Crystal record: CuSn5Sb4 (I4/mmm)

This crystal was modelled from AuSn5Sb4 (I4/mmm) by replacing Au by Cu.

Method
Structure relaxed by r2SCAN in the program VASP. Relaxed separately: PBEsol (VASP) and the machine-learned potential PET-OMat-S.

Computing times, on virtual CPUs of a shared Intel Xeon server
Method | k-points | One run
r2SCAN (VASP) | 7×7×7 | 3 min on 12 CPUs
PBEsol (VASP) | 7×7×7 | 4.4 min on 2 CPUs
PET-OMat-S | n/a | under 1 s on 1 CPU
One run is the wall time to compute the 10-atom cell from scratch, at fixed geometry with those k-points, plus any analysis of its bands, orbitals and charges, which differs between methods.

A machine-learned potential finds that this structure, once disturbed, distorts and gains at least 25 meV per atom. The density of states is a broadened average over interpolated bands, and can be 20% or more from the value at the Fermi level itself. The k-mesh alone can make changes of about 3% in the density of states, so its trend here is hardly resolved.

Structure
The crystal is tetragonal (I4/mmm). Its primitive cell in POSCAR format:
CuSn5Sb4
1.0
0 -4.2621 0
-4.2621 0 0
2.131 -2.131 -14.9889
Sn Sb Cu
5 4 1
Direct
0.5 0.5 0
0.0878 0.9122 0.8243
0.9122 0.0878 0.1757
0.2976 0.7024 0.4048
0.7024 0.2976 0.5952
0.1959 0.8041 0.6082
0.8041 0.1959 0.3918
0.398 0.602 0.204
0.602 0.398 0.796
0 0 0

Stability
At 0 K, PET-OMat-S finds no imaginary vibration in a supercell of 40 atoms. In r2SCAN it is unstable against its elements.

Properties
Property | Method and value
Formation energy (eV/atom) | r2SCAN gives 0.134, PBEsol gives 0.060, PET-OMat-S gives 0.084
Volume per atom (Å³) | r2SCAN gives 27.23, PBEsol gives 26.48, PET-OMat-S gives 27.78
Bulk modulus (GPa) | PET-OMat-S gives 52
Density of states at E_F (states/eV per atom) | r2SCAN gives 0.50, PBEsol gives 0.56

It has no band gap in r2SCAN, and the states at the Fermi level are mainly Sb p and Sn p.